Orthorhombic Y2Al5InN8 from first principles

This crystal was derived from Y2Sc5InN8 (Cmmm; itself made from YSc3N4 by substitution) by replacing Sc by Al.

Method
Structure relaxed by PBEsol in the program VASP. Relaxed separately: the machine-learned potential PET-OMat-S.

Computing times, on virtual CPUs of a shared server
Method | k-points | One run
PBEsol (VASP) | 6×6×5 | 3.1 min on 2 CPUs
PET-OMat-S | n/a | under 1 s on 1 CPU
One run is the wall time to compute the 16-atom cell from scratch, at fixed geometry with those k-points, plus any analysis of its bands, orbitals and charges, which differs between methods.

A machine-learned potential finds that this structure, once disturbed, distorts and gains at least 297 meV per atom.

Structure
data_Y2Al5InN8
_symmetry_space_group_name_H-M 'Cmmm'
_symmetry_Int_Tables_number 65
_cell_length_a 6.335
_cell_length_b 8.531
_cell_length_c 6.347
_cell_angle_alpha 90
_cell_angle_beta 90
_cell_angle_gamma 90
loop_
_atom_site_label
_atom_site_fract_x
_atom_site_fract_y
_atom_site_fract_z
N1 0.2638 0 0.2343
N2 0 0.2675 0
N3 0 0.242 0.5
Al1 0.25 0.25 0.2403
Al2 0 0.5 0
Y1 0 0 0
Y2 0 0.5 0.5
In1 0 0 0.5

Y has 6 N at 2.20 to 2.28 Å; Al has 6 N at 1.98 to 2.29 Å; In has 6 N at 2.06 to 2.37 Å.

Stability
At 0 K, PET-OMat-S finds it unstable, with imaginary vibration at the zone centre (down to 233i cm⁻¹).

Properties
Property | Method and value
Band gap (eV) | PBEsol gives 1.46
Formation energy (eV/atom) | PBEsol gives −0.997, PET-OMat-S gives −0.880
Volume per atom (Å³) | PBEsol gives 10.72, PET-OMat-S gives 10.97
Harmonic-mean electron mass (m_e) | PBEsol gives 0.200
Harmonic-mean hole mass (m_e) | PBEsol gives 0.48

In PBEsol the gap is direct; the valence edge is mainly N p; the conduction edge is mainly Al s and N s.